Relaxed structures: SnWO5

In SnWO5 at 1.5 GPa, every W atom was replaced by Cr, Mo or Re. Each began in the structure of SnWO5, and the atoms and the lattice relaxed at 1.5 GPa within its symmetry.

SnWO5 (I4mm), at 1.5 GPa, relaxed in PBE (VASP):
{"group": "I4mm", "cell": {"a": 5.333, "c": 9.278}, "sites": [["O", "2a", 0, 0, 0.9915], ["O", "8c", 0.2409, 0.2409, 0.7506], ["Sn", "2a", 0, 0, 0.2084], ["W", "2a", 0, 0, 0.7975]]}

SnCrO5 (I4mm), at 1.5 GPa, relaxed in PBE (VASP) (doubtful):
{"group": "I4mm", "cell": {"a": 5.185, "c": 8.945}, "sites": [["Cr", "2a", 0, 0, 0.7974], ["O", "2a", 0, 0, 0.9839], ["O", "8c", 0.2337, 0.2337, 0.7523], ["Sn", "2a", 0, 0, 0.2096]]}

SnMoO5 (I4mm), at 1.5 GPa, relaxed in PBE (VASP):
{"group": "I4mm", "cell": {"a": 5.318, "c": 9.258}, "sites": [["Mo", "2a", 0, 0, 0.7974], ["O", "2a", 0, 0, 0.9901], ["O", "8c", 0.24, 0.24, 0.7512], ["Sn", "2a", 0, 0, 0.2077]]}

SnReO5 (I4mm), at 1.5 GPa, relaxed in PBE (VASP):
{"group": "I4mm", "cell": {"a": 5.457, "c": 8.314}, "sites": [["O", "2a", 0, 0, 0.0039], ["O", "8c", 0.2318, 0.2318, 0.7361], ["Re", "2a", 0, 0, 0.7917], ["Sn", "2a", 0, 0, 0.2602]]}
